Trigonal CsLaCdCl6 from first principles

This crystal was derived from CsScCdCl6 (P312) by replacing Sc by La.

The geometry is from HSE06 (VASP, 450 eV cutoff) under symmetry constraints. Single-point runs followed with MS2 (GPAW). Values from r2SCAN (VASP) and the machine-learned potential MACE-MPA-0 follow a separate relaxation.

Computing times, on virtual CPUs of a shared Intel Xeon server
Method | k-points | One run
HSE06 (VASP) | 3×3×2 | not given
r2SCAN (VASP) | 5×5×4 | not given
MS2 (GPAW) | 5×5×4 | 15 min on 4 CPUs
r2SCAN0 (VASP) | 3×3×2 | not given
MACE-MPA-0 | n/a | under 1 s on 1 CPU
One run is the wall time to compute the 9-atom cell from scratch, at fixed geometry with those k-points, plus any analysis of its bands, orbitals and charges, which differs between methods. Semilocal runs correct the energies, forces and stresses of HSE06 (VASP) for a coarse k-mesh, and a single run's time leaves them out.

The HSE06 k-mesh is coarse, which can put its gap about 0.05 eV off.

The crystal is trigonal (P312). Its primitive cell in extended XYZ format, in Å:
9
Lattice="7.1551 0 0 -3.5775 6.1965 0 0 0 7.658" pbc="T T T"
Cl -0.874 6.108 5.382
Cl -1.275 2.385 5.382
Cl 2.149 3.9 5.382
Cl -2.149 3.9 2.276
Cl 0.874 6.108 2.276
Cl 1.275 2.385 2.276
La 3.578 2.065 3.829
Cd 0 4.131 3.829
Cs 0 0 0

Cs has 6 Cl at 3.54 Å; La has 6 Cl at 2.80 Å; Cd has 6 Cl at 2.66 Å.

Property | HSE06 | r2SCAN | MACE-MPA-0 | MS2
Band gap (eV) | 5.55 | 4.80 | n/a | 4.63
Formation energy (eV/atom) | −2.040 | −2.168 | −2.027 | n/a
Volume per atom (Å³) | 37.73 | 37.12 | 39.38 | n/a
Bulk modulus (GPa) | n/a | n/a | 9 | n/a
Harmonic-mean electron mass (m_e) | 0.709 | 0.891 | n/a | n/a

In HSE06 the gap is nearly direct. LMBJ in the program VASP has no result, as it failed a test of convergence.

At 0 K, MACE-MPA-0 finds no imaginary vibration in a supercell of 72 atoms.